Tetragonal ScAlAs2 from first principles

ScAlAs2 was built from ScAlN2 (P-4m2; itself made from AlN by substitution) by replacing N by As.

PBEsol: plane-wave DFT (VASP), gave the structure
HSE06: hybrid DFT (PySCF), at the PBEsol geometry
PET-MAD-S 1.6: machine-learned potential, relaxed for itself
r2SCAN: meta-GGA DFT (GPAW), relaxed for itself

Computing times, on virtual CPUs of a shared server
Method | k-points | One run
PBEsol (VASP) | 8×8×5 | not given
r2SCAN (GPAW) | 8×8×5 | 3.9 min on 4 CPUs
HSE06 (PySCF) | 4×4×3 | not given
PET-MAD-S 1.6 | n/a | under 1 s on 1 CPU
One run is the wall time to compute the 4-atom cell from scratch, at fixed geometry with those k-points, plus any analysis of its bands, orbitals and charges, which differs between methods.

The HSE06 k-mesh misses a band edge, which was reached by a step of 0.11 eV along the PBEsol bands.

The crystal is tetragonal (P-4m2). Its primitive cell in extended XYZ format, in Å:
4
Lattice="4.0857 0 0 0 4.0857 0 0 0 6.0732" pbc="T T T"
As 0 2.043 1.631
As 2.043 0 4.442
Al 2.043 2.043 3.037
Sc 0 0 0

Sc has 4 As at 2.61 Å; Al has 4 As at 2.48 Å.

At 0 K, PBEsol finds no imaginary vibration at the zone centre.

Property | Method and value
Band gap (eV) | PBEsol gives 0.80, HSE06 gives 1.62, r2SCAN gives 1.26
Formation energy (eV/atom) | PBEsol gives −0.558, PET-MAD-S 1.6 gives −0.786, r2SCAN gives −0.807
Volume per atom (Å³) | PBEsol gives 25.34, PET-MAD-S 1.6 gives 25.65, r2SCAN gives 25.64
Bulk modulus (GPa) | PBEsol gives 64, PET-MAD-S 1.6 gives 63
Harmonic-mean electron mass (m_e) | PBEsol gives 0.465, r2SCAN gives 0.485
Harmonic-mean hole mass (m_e) | PBEsol gives 0.84, r2SCAN gives 0.91
Shear modulus (GPa) | PBEsol gives 8, PET-MAD-S 1.6 gives 12

In PBEsol the gap is indirect; the valence edge is mainly As p; the conduction edge is mainly Sc d.